Ba2Mg3AlGe4 (P-4m2)

The starting structure is a calculated one from the Alexandria database (agm004513424).

Method
Our DFT code relaxed the cell in r2SCAN, with our DFT code's soft PAW datasets, plane waves to 500 eV, Gaussian smearing of 0.1 eV. A copy was also relaxed with PBEsol (our DFT code), the machine-learned potential MACE-MPA-0 and the hybrid HSE06 (our DFT code).

Computing times, on virtual CPUs of a shared AMD EPYC server
Method | k-points | One run
r2SCAN (our DFT code) | 8×8×3 | 1.8 min on 1 CPU
r2SCAN (VASP) | 8×8×3 | not given
PBEsol (our DFT code) | 8×8×3 | 65 s on 1 CPU
MN15-L (VASP) | 8×8×3 | not given
r2SCAN+D3(BJ)-ATM+SOC (our DFT code) | 8×8×3 | 1.7 min on 2 CPUs
HSE06 (our DFT code) | 8×8×3 | 73 s on 8 CPUs
sX-LDA (VASP) | 8×8×4 | not given
MACE-MPA-0 | n/a | under 1 s on 1 CPU
One run is the wall time to compute the 10-atom cell from scratch, at fixed geometry with those k-points, plus any analysis of its bands, orbitals and charges, which differs between methods. sX-LDA (VASP) takes its exact exchange from every second k-point along each axis.

HSE06 tends to make a metal's bands too wide and its moments too large, so a GGA is often nearer to measurement. The density of states is a broadened average over interpolated bands, and can be 20% or more from the value at the Fermi level itself.

Structure
The crystal is tetragonal (P-4m2). Its primitive cell in JSON:
{"lattice_angstrom": [[4.6782, 0.0, 0.0], [0.0, 4.6782, 0.0], [0.0, 0.0, 11.0442]], "species": ["Mg", "Mg", "Mg", "Al", "Ge", "Ge", "Ge", "Ge", "Ba", "Ba"], "fractional": [[0.0, 0.0, 0.0], [0.0, 0.5, 0.6236], [0.5, 0.0, 0.3764], [0.5, 0.5, 0.0], [0.5, 0.5, 0.5], [0.0, 0.0, 0.5], [0.0, 0.5, 0.8713], [0.5, 0.0, 0.1287], [0.0, 0.5, 0.2571], [0.5, 0.0, 0.7429]]}

Stability
At 0 K, PBEsol finds no imaginary vibration at the zone centre, though MACE-MPA-0 finds almost no stiffness against one strain.

Properties
Method | Formation energy (eV/atom) | Bulk modulus (GPa) | Density of states within 0.4 eV of E_F (states/eV per atom)
r2SCAN | −0.493 | n/a | 0.18
PBEsol | −0.462 | 50 | 0.21
MACE-MPA-0 | −0.416 | n/a | n/a
HSE06 | −0.461 | 49 | 0.16